Fe5PtZnNi3 (P4mm)

This crystal was modelled from Fe5PtPdNi3 (P4mm; itself made from NiFe by substitution) by replacing Pd by Zn.

VASP relaxed the cell in PBEsol, with PBE PAW potentials (Fe, Ni, Zn, Pt), a 450 eV cutoff, Gaussian smearing of 0.1 eV. A copy was also relaxed with the machine-learned potential PET-OMat-S.

Computing times, on virtual CPUs of a shared Intel Xeon server
Method | k-points | One run
PBEsol (VASP) | 13×13×2 | 3.3 min on 8 CPUs
PET-OMat-S | n/a | under 1 s on 1 CPU
One run is the wall time to compute the 10-atom cell from scratch, at fixed geometry with those k-points, plus any analysis of its bands, orbitals and charges, which differs between methods.

The anisotropy is the energy with the spins across an axis, as a mean over such directions, less that with them along it. Here that axis is the crystal's main axis of symmetry. It is the spin-orbit part alone, with no dipolar or shape energy, for a perfectly ordered crystal at 0 K, from the magnetic force theorem on a finer k-mesh than the one listed (in the first method, 25×25×4). In tests on 17 metals, PBEsol gave the measured sign for 16, but came within a factor of two for only 10. The spins were started parallel, and another order may lie lower.

The crystal is tetragonal (P4mm). Its primitive cell in POSCAR format:
Fe5PtZnNi3
1.0
2.5535 0 0
0 2.5535 0
0 0 17.7963
Fe Ni Zn Pt
5 3 1 1
Direct
0 0 0.004
0 0 0.2123
0 0 0.403
0 0 0.5946
0 0 0.7863
0.5 0.5 0.3069
0.5 0.5 0.4989
0.5 0.5 0.6903
0.5 0.5 0.1082
0.5 0.5 0.8956

Method | Formation energy (eV/atom) | Spin moment per atom (μB) | Volume per atom (Å³) | Magnetocrystalline anisotropy (positive for an easy axis), in meV/atom
PBEsol | −0.043 | 1.48 | 11.60 | 0.303
PET-OMat-S | −0.060 | n/a | 12.11 | n/a

It has no band gap in PBEsol, and the states at the Fermi level are mainly Fe d and Ni d.

At 0 K, PET-OMat-S finds no imaginary vibration at the zone centre.